Relaxed structures: CdZnS2

A uniaxial stress strained CdZnS2 along [001]. Positive strain is tensile. Indices refer to the conventional cell of the ordered crystal (Cm). On the cubic axes of the simpler crystal in which Zn and Cd aren't told apart, [001] is of the type <211>. The atoms and the rest of the lattice relaxed, so that the only stress is the imposed one.

CdZnS2 (Cm), relaxed in PBEsol (GPAW):
{"group": "Cm", "cell": {"a": 13.066, "b": 3.925, "c": 6.88, "beta": 99.65}, "sites": [["Cd", "2a", 0.2539, 0, 0.7603], ["Cd", "2a", 0.4973, 0, 0.4938], ["S", "2a", 0.1831, 0, 0.0784], ["S", "2a", 0.1918, 0.5, 0.5474], ["S", "2a", 0.4264, 0.5, 0.2881], ["S", "2a", 0.449, 0, 0.8323], ["Zn", "2a", 0.0024, 0, 0.0057], ["Zn", "2a", 0.2461, 0.5, 0.2439]]}

CdZnS2 (Cm), -0.5% uniaxial strain along [001], relaxed in PBEsol (GPAW):
{"group": "Cm", "cell": {"a": 13.086, "b": 3.934, "c": 6.845, "beta": 99.78}, "sites": [["Cd", "2a", 0.2542, 0, 0.7602], ["Cd", "2a", 0.4974, 0, 0.4933], ["S", "2a", 0.1829, 0, 0.0787], ["S", "2a", 0.1917, 0.5, 0.5477], ["S", "2a", 0.4261, 0.5, 0.2883], ["S", "2a", 0.449, 0, 0.8327], ["Zn", "2a", 0.0025, 0, 0.0055], ["Zn", "2a", 0.2461, 0.5, 0.2436]]}

CdZnS2 (Cm), +0.5% uniaxial strain along [001], relaxed in PBEsol (GPAW):
{"group": "Cm", "cell": {"a": 13.046, "b": 3.916, "c": 6.914, "beta": 99.53}, "sites": [["Cd", "2a", 0.2536, 0, 0.7605], ["Cd", "2a", 0.4972, 0, 0.4943], ["S", "2a", 0.1832, 0, 0.0782], ["S", "2a", 0.192, 0.5, 0.547], ["S", "2a", 0.4266, 0.5, 0.288], ["S", "2a", 0.449, 0, 0.832], ["Zn", "2a", 0.0022, 0, 0.0059], ["Zn", "2a", 0.2461, 0.5, 0.2442]]}

CdZnS2 (Cm), +1% uniaxial strain along [001], relaxed in PBEsol (GPAW):
{"group": "Cm", "cell": {"a": 13.026, "b": 3.907, "c": 6.948, "beta": 99.42}, "sites": [["Cd", "2a", 0.2534, 0, 0.7607], ["Cd", "2a", 0.497, 0, 0.4948], ["S", "2a", 0.1833, 0, 0.0779], ["S", "2a", 0.1922, 0.5, 0.5466], ["S", "2a", 0.4268, 0.5, 0.2879], ["S", "2a", 0.4491, 0, 0.8317], ["Zn", "2a", 0.0021, 0, 0.006], ["Zn", "2a", 0.2461, 0.5, 0.2444]]}

CdZnS2 (Cm), +1% uniaxial strain along [001], other dimensions held, relaxed in PBEsol (GPAW):
{"group": "Cm", "cell": {"a": 13.07, "b": 3.925, "c": 6.948, "beta": 99.75}, "sites": [["Cd", "2a", 0.2534, 0, 0.7606], ["Cd", "2a", 0.4971, 0, 0.4948], ["S", "2a", 0.1833, 0, 0.0778], ["S", "2a", 0.1921, 0.5, 0.5466], ["S", "2a", 0.4268, 0.5, 0.2879], ["S", "2a", 0.449, 0, 0.8318], ["Zn", "2a", 0.0021, 0, 0.0061], ["Zn", "2a", 0.2461, 0.5, 0.2445]]}
